Relaxed structures: NiCu2Al

In NiCu2Al, every Ni atom was replaced by Rh, Ag or Ir. Each began in the structure of NiCu2Al, and the atoms and the lattice relaxed within its symmetry.

NiCu2Al (I4/mmm), relaxed in WC (GPAW):
{"group": "I4/mmm", "cell": {"a": 3.522, "c": 7.534}, "sites": [["Al", "2b", 0, 0, 0.5], ["Cu", "4d", 0, 0.5, 0.25], ["Ni", "2a", 0, 0, 0]]}

NiCu2Al (I4/mmm), relaxed in SCAN+rVV10 (VASP):
{"group": "I4/mmm", "cell": {"a": 3.493, "c": 7.459}, "sites": [["Al", "2b", 0, 0, 0.5], ["Cu", "4d", 0, 0.5, 0.25], ["Ni", "2a", 0, 0, 0]]}

NiCu2Al (I4/mmm), relaxed in HSE06 (our DFT code):
{"group": "I4/mmm", "cell": {"a": 3.504, "c": 7.759}, "sites": [["Al", "2b", 0, 0, 0.5], ["Cu", "4d", 0, 0.5, 0.25], ["Ni", "2a", 0, 0, 0]]}

NiCu2Al (I4/mmm), relaxed in LDA (SIESTA):
{"group": "I4/mmm", "cell": {"a": 3.467, "c": 7.442}, "sites": [["Al", "2b", 0, 0, 0.5], ["Cu", "4d", 0, 0.5, 0.25], ["Ni", "2a", 0, 0, 0]]}

RhCu2Al (I4/mmm), relaxed in PBEsol (our DFT code):
{"group": "I4/mmm", "cell": {"a": 3.576, "c": 7.827}, "sites": [["Al", "2b", 0, 0, 0.5], ["Cu", "4d", 0, 0.5, 0.25], ["Rh", "2a", 0, 0, 0]]}

RhCu2Al (I4/mmm), relaxed in WC (GPAW):
{"group": "I4/mmm", "cell": {"a": 3.589, "c": 7.876}, "sites": [["Al", "2b", 0, 0, 0.5], ["Cu", "4d", 0, 0.5, 0.25], ["Rh", "2a", 0, 0, 0]]}

RhCu2Al (I4/mmm), relaxed in r2SCAN+rVV10 (our DFT code):
{"group": "I4/mmm", "cell": {"a": 3.572, "c": 7.847}, "sites": [["Al", "2b", 0, 0, 0.5], ["Cu", "4d", 0, 0.5, 0.25], ["Rh", "2a", 0, 0, 0]]}

RhCu2Al (I4/mmm), relaxed in HSE06 (our DFT code):
{"group": "I4/mmm", "cell": {"a": 3.563, "c": 8.093}, "sites": [["Al", "2b", 0, 0, 0.5], ["Cu", "4d", 0, 0.5, 0.25], ["Rh", "2a", 0, 0, 0]]}

RhCu2Al (I4/mmm), relaxed in LDA (SIESTA):
{"group": "I4/mmm", "cell": {"a": 3.544, "c": 7.777}, "sites": [["Al", "2b", 0, 0, 0.5], ["Cu", "4d", 0, 0.5, 0.25], ["Rh", "2a", 0, 0, 0]]}

AgCu2Al (I4/mmm), relaxed in PBEsol (our DFT code):
{"group": "I4/mmm", "cell": {"a": 3.762, "c": 7.573}, "sites": [["Ag", "2a", 0, 0, 0], ["Al", "2b", 0, 0, 0.5], ["Cu", "4d", 0, 0.5, 0.25]]}

AgCu2Al (I4/mmm), relaxed in WC (GPAW):
{"group": "I4/mmm", "cell": {"a": 3.775, "c": 7.587}, "sites": [["Ag", "2a", 0, 0, 0], ["Al", "2b", 0, 0, 0.5], ["Cu", "4d", 0, 0.5, 0.25]]}

AgCu2Al (I4/mmm), relaxed in r2SCAN+rVV10 (our DFT code):
{"group": "I4/mmm", "cell": {"a": 3.806, "c": 7.434}, "sites": [["Ag", "2a", 0, 0, 0], ["Al", "2b", 0, 0, 0.5], ["Cu", "4d", 0, 0.5, 0.25]]}

AgCu2Al (I4/mmm), relaxed in SCAN+rVV10 (VASP):
{"group": "I4/mmm", "cell": {"a": 3.753, "c": 7.547}, "sites": [["Ag", "2a", 0, 0, 0], ["Al", "2b", 0, 0, 0.5], ["Cu", "4d", 0, 0.5, 0.25]]}

AgCu2Al (I4/mmm), relaxed in HSE06 (our DFT code):
{"group": "I4/mmm", "cell": {"a": 3.793, "c": 7.776}, "sites": [["Ag", "2a", 0, 0, 0], ["Al", "2b", 0, 0, 0.5], ["Cu", "4d", 0, 0.5, 0.25]]}

AgCu2Al (I4/mmm), relaxed in LDA (SIESTA):
{"group": "I4/mmm", "cell": {"a": 3.732, "c": 7.47}, "sites": [["Ag", "2a", 0, 0, 0], ["Al", "2b", 0, 0, 0.5], ["Cu", "4d", 0, 0.5, 0.25]]}

IrCu2Al (I4/mmm), relaxed in PBEsol (our DFT code):
{"group": "I4/mmm", "cell": {"a": 3.608, "c": 7.787}, "sites": [["Al", "2b", 0, 0, 0.5], ["Cu", "4d", 0, 0.5, 0.25], ["Ir", "2a", 0, 0, 0]]}

IrCu2Al (I4/mmm), relaxed in WC (GPAW):
{"group": "I4/mmm", "cell": {"a": 3.616, "c": 7.834}, "sites": [["Al", "2b", 0, 0, 0.5], ["Cu", "4d", 0, 0.5, 0.25], ["Ir", "2a", 0, 0, 0]]}

IrCu2Al (I4/mmm), relaxed in r2SCAN+rVV10 (our DFT code):
{"group": "I4/mmm", "cell": {"a": 3.601, "c": 7.814}, "sites": [["Al", "2b", 0, 0, 0.5], ["Cu", "4d", 0, 0.5, 0.25], ["Ir", "2a", 0, 0, 0]]}

IrCu2Al (I4/mmm), relaxed in HSE06 (our DFT code):
{"group": "I4/mmm", "cell": {"a": 3.598, "c": 8.009}, "sites": [["Al", "2b", 0, 0, 0.5], ["Cu", "4d", 0, 0.5, 0.25], ["Ir", "2a", 0, 0, 0]]}

IrCu2Al (I4/mmm), relaxed in LDA (SIESTA):
{"group": "I4/mmm", "cell": {"a": 3.575, "c": 7.75}, "sites": [["Al", "2b", 0, 0, 0.5], ["Cu", "4d", 0, 0.5, 0.25], ["Ir", "2a", 0, 0, 0]]}

IrCu2Al (I4/mmm), held on the lattice of NiCu2Al, relaxed in r2SCAN (our DFT code):
{"group": "I4/mmm", "cell": {"a": 3.519, "c": 7.526}, "sites": [["Al", "2b", 0, 0, 0.5], ["Cu", "4d", 0, 0.5, 0.25], ["Ir", "2a", 0, 0, 0]]}

IrCu2Al (I4/mmm), held on the lattice of NiCu2Al, relaxed in PBEsol (our DFT code):
{"group": "I4/mmm", "cell": {"a": 3.513, "c": 7.497}, "sites": [["Al", "2b", 0, 0, 0.5], ["Cu", "4d", 0, 0.5, 0.25], ["Ir", "2a", 0, 0, 0]]}

IrCu2Al (I4/mmm), held on the lattice of NiCu2Al, relaxed in WC (GPAW):
{"group": "I4/mmm", "cell": {"a": 3.522, "c": 7.534}, "sites": [["Al", "2b", 0, 0, 0.5], ["Cu", "4d", 0, 0.5, 0.25], ["Ir", "2a", 0, 0, 0]]}

IrCu2Al (I4/mmm), held on the lattice of NiCu2Al, relaxed in r2SCAN+rVV10 (our DFT code):
{"group": "I4/mmm", "cell": {"a": 3.509, "c": 7.499}, "sites": [["Al", "2b", 0, 0, 0.5], ["Cu", "4d", 0, 0.5, 0.25], ["Ir", "2a", 0, 0, 0]]}

IrCu2Al (I4/mmm), held on the lattice of NiCu2Al, relaxed in HSE06 (our DFT code):
{"group": "I4/mmm", "cell": {"a": 3.504, "c": 7.759}, "sites": [["Al", "2b", 0, 0, 0.5], ["Cu", "4d", 0, 0.5, 0.25], ["Ir", "2a", 0, 0, 0]]}

IrCu2Al (I4/mmm), held on the lattice of NiCu2Al, relaxed in LDA (SIESTA):
{"group": "I4/mmm", "cell": {"a": 3.468, "c": 7.44}, "sites": [["Al", "2b", 0, 0, 0.5], ["Cu", "4d", 0, 0.5, 0.25], ["Ir", "2a", 0, 0, 0]]}
